AuIn3 (Pm-3n)

This crystal was modelled from AuTl3 (Pm-3n) by replacing Tl by In.

How was it computed?
Structure relaxed by r2SCAN in our DFT code. Relaxed separately: PBE (VASP), the machine-learned potential PET-OMat-S and PBEsol (our DFT code).

Computing times, on virtual CPUs of a shared Intel Xeon (Granite Rapids) server
Method | k-points | One run
r2SCAN (our DFT code) | 6×6×6 | 61 s on 1 CPU
r2SCAN (VASP) | 6×6×6 | not given
PBE (VASP) | 6×6×6 | not given
PBEsol (our DFT code) | 6×6×6 | 20 s on 1 CPU
r2SCAN+SOC (our DFT code) | 6×6×6 | 2.1 min on 4 CPUs
PET-OMat-S | n/a | under 1 s on 1 CPU
One run is the wall time to compute the 8-atom cell from scratch, at fixed geometry with those k-points, plus any analysis of its bands, orbitals and charges, which differs between methods.

A machine-learned potential finds that this structure, once disturbed, distorts and gains at least 90 meV per atom. The density of states is a broadened average over interpolated bands, and can be 20% or more from the value at the Fermi level itself.

Where are the atoms?
Cubic, Pm-3n (No. 223), with a = 5.744 Å
Au 2a (0, 0, 0)
In 6c (0, 1/2, 1/4)

What does the calculation predict?
Formation energy (eV/atom): r2SCAN gives 0.014, PBE gives −0.002, PET-OMat-S gives −0.043, PBEsol gives 0.013
Volume per atom (Å³): r2SCAN gives 23.68, PBE gives 24.80, PET-OMat-S gives 24.57, PBEsol gives 22.96
Density of states at E_F (states/eV per atom): r2SCAN gives 0.43, PBE gives 0.41, PBEsol gives 0.44
Highest phonon at Γ (cm⁻¹): PET-OMat-S gives 182, PBEsol gives 192

It has no band gap in r2SCAN, and the states at the Fermi level are mainly In p and In s.

What is known of its stability?
At 0 K, PBEsol finds it unstable, with imaginary vibration at the zone centre (down to 34i cm⁻¹).